Relaxed structures: Sn2BiSbSe5

In Sn2BiSbSe5, every Se atom was replaced by S or Te. Each began in the structure of Sn2BiSbSe5, and the atoms and the lattice relaxed within its symmetry.

Sn2BiSbS5 (Cmc21), unstable to distortion according to a learned potential, relaxed in PBEsol (VASP):
{"group": "Cmc2_1", "cell": {"a": 3.944, "b": 17.58, "c": 12.914}, "sites": [["Bi", "4a", 0, 0.035, 0.0064], ["S", "4a", 0, 0.0351, 0.3203], ["S", "4a", 0, 0.1106, 0.597], ["S", "4a", 0, 0.1759, 0.9181], ["S", "4a", 0, 0.2336, 0.1999], ["S", "4a", 0, 0.4108, 0.6314], ["Sb", "4a", 0, 0.274, 0.5545], ["Sn", "4a", 0, 0.3626, 0.8319], ["Sn", "4a", 0, 0.3839, 0.2386]]}

Sn2BiSbTe5 (Cmc21), unstable to distortion according to a learned potential, relaxed in PBEsol (VASP):
{"group": "Cmc2_1", "cell": {"a": 4.234, "b": 18.416, "c": 15.675}, "sites": [["Bi", "4a", 0, 0.0606, 0.9947], ["Sb", "4a", 0, 0.2641, 0.5916], ["Sn", "4a", 0, 0.3731, 0.8229], ["Sn", "4a", 0, 0.4117, 0.1916], ["Te", "4a", 0, 0.0083, 0.3154], ["Te", "4a", 0, 0.1063, 0.5576], ["Te", "4a", 0, 0.2192, 0.9551], ["Te", "4a", 0, 0.2439, 0.2341], ["Te", "4a", 0, 0.4234, 0.6351]]}

Sn2BiSbS5 (Cmc21), held on the lattice of Sn2BiSbSe5, relaxed in r2SCAN (VASP):
{"group": "Cmc2_1", "cell": {"a": 4.112, "b": 18.08, "c": 14.743}, "sites": [["Bi", "4a", 0, 0.0372, 0.0094], ["S", "4a", 0, 0.0209, 0.3301], ["S", "4a", 0, 0.1236, 0.5924], ["S", "4a", 0, 0.1701, 0.9507], ["S", "4a", 0, 0.2239, 0.1927], ["S", "4a", 0, 0.4255, 0.6297], ["Sb", "4a", 0, 0.2855, 0.573], ["Sn", "4a", 0, 0.372, 0.2077], ["Sn", "4a", 0, 0.3869, 0.8124]]}

Sn2BiSbS5 (Cmc21), held on the lattice of Sn2BiSbSe5, relaxed in PBEsol (VASP):
{"group": "Cmc2_1", "cell": {"a": 4.057, "b": 17.454, "c": 14.328}, "sites": [["Bi", "4a", 0, 0.0347, 0.0054], ["S", "4a", 0, 0.0217, 0.3237], ["S", "4a", 0, 0.12, 0.5927], ["S", "4a", 0, 0.1774, 0.9478], ["S", "4a", 0, 0.2231, 0.2001], ["S", "4a", 0, 0.4294, 0.6299], ["Sb", "4a", 0, 0.2841, 0.572], ["Sn", "4a", 0, 0.3775, 0.8121], ["Sn", "4a", 0, 0.3795, 0.2145]]}
